Trigonal FeCo3Pd2 from first principles

The starting structure is that of Co (P6_3/mmc), with 1/6 of the Co replaced by Fe and 1/3 of the Co replaced by Pd in one ordered arrangement.

How was it computed?
PBEsol: plane-wave DFT (VASP), gave the structure
PET-OMat-S: machine-learned potential, relaxed for itself

Computing times, on virtual CPUs of a shared server
Method | k-points | One run
PBEsol (VASP) | 14×14×1 | 2.5 min on 8 CPUs
PET-OMat-S | n/a | under 1 s on 1 CPU
One run is the wall time to compute the 12-atom cell from scratch, at fixed geometry with those k-points, plus any analysis of its bands, orbitals and charges, which differs between methods.

The density of states is a broadened average over interpolated bands, and can be 20% or more from the value at the Fermi level itself. The spins were started parallel, and another order may lie lower.

What does the calculation predict?
Method | Formation energy (eV/atom) | Bulk modulus (GPa) | Density of states within 0.4 eV of E_F (states/eV per atom)
PBEsol | 0.089 | n/a | 1.06
PET-OMat-S | 0.060 | 157 | n/a

PBEsol in the program Quantum ESPRESSO has no result, as it failed a test of convergence.

What is known of its stability?
At 0 K, PET-OMat-S finds no imaginary vibration at the zone centre. In PBEsol it is unstable against its elements.

Where are the atoms?
The crystal is trigonal (P3m1). Its primitive cell in extended XYZ format, in Å:
12
Lattice="2.6005 0 0 -1.3002 2.2521 0 0 0 24.8385" pbc="T T T"
Fe 0 1.501 9.073
Fe 1.3 0.751 23.831
Co 0 1.501 0.943
Co 1.3 0.751 2.867
Co 0 1.501 4.741
Co 0 1.501 18.078
Co 1.3 0.751 19.958
Co 0 1.501 21.885
Pd 1.3 0.751 6.901
Pd 1.3 0.751 11.195
Pd 0 1.501 13.589
Pd 1.3 0.751 15.971